Relaxed structures: YBr3

In YBr3, a fraction x of the Y atoms was replaced by Ti. Every composition used one cell of 8 atoms with 2 of these sites, and the atoms and the lattice relaxed.

YBr3 (R-3), relaxed in BEEF-vdW (VASP):
{"group": "R-3", "cell": {"a": 7.232, "c": 20.109}, "sites": [["Br", "18f", 0.0006, 0.6433, 0.4202], ["Y", "6c", 0, 0, 0.1665]]}

YBr3 (R-3), relaxed in HSE06+D3(BJ) (our DFT code):
{"group": "R-3", "cell": {"a": 6.997, "c": 18.694}, "sites": [["Br", "18f", 0.001, 0.6546, 0.4157], ["Y", "6c", 0, 0, 0.1663]]}

YTiBr6 (R3), spin-polarized, relaxed in rVV10 (our DFT code):
{"group": "R3", "cell": {"a": 6.786, "c": 18.573}, "sites": [["Br", "9b", 0.0016, 0.3125, 0.9168], ["Br", "9b", 0.024, 0.6717, 0.4169], ["Ti", "3a", 0, 0, 0.8335], ["Y", "3a", 0, 0, 0.1656]]}

YTiBr6 (R3), spin-polarized, relaxed in BEEF-vdW (VASP):
{"group": "R3", "cell": {"a": 6.936, "c": 19.839}, "sites": [["Br", "9b", 0.0091, 0.6982, 0.7555], ["Br", "9b", 0.0122, 0.3125, 0.9113], ["Ti", "3a", 0, 0, 0.8334], ["Y", "3a", 0, 0, 0.1662]]}

TiBr3 (R-3), spin-polarized, relaxed in r2SCAN+D3(BJ) (our DFT code):
{"group": "R-3", "cell": {"a": 6.465, "c": 18.605}, "sites": [["Br", "18f", 0.0007, 0.3504, 0.4201], ["Ti", "6c", 0, 0, 0.1665]]}

TiBr3 (R-3), spin-polarized, relaxed in rVV10 (our DFT code):
{"group": "R-3", "cell": {"a": 6.39, "c": 18.532}, "sites": [["Br", "18f", 0.0004, 0.3394, 0.4181], ["Ti", "6c", 0, 0, 0.1666]]}

TiBr3 (R-3), spin-polarized, relaxed in BEEF-vdW (VASP):
{"group": "R-3", "cell": {"a": 6.596, "c": 19.703}, "sites": [["Br", "18f", 0.0004, 0.355, 0.4238], ["Ti", "6c", 0, 0, 0.1666]]}

TiBr3 (R-3), spin-polarized, relaxed in HSE06+D3(BJ) (our DFT code):
{"group": "R-3", "cell": {"a": 6.434, "c": 18.214}, "sites": [["Br", "18f", 0.0009, 0.3494, 0.419], ["Ti", "6c", 0, 0, 0.1664]]}
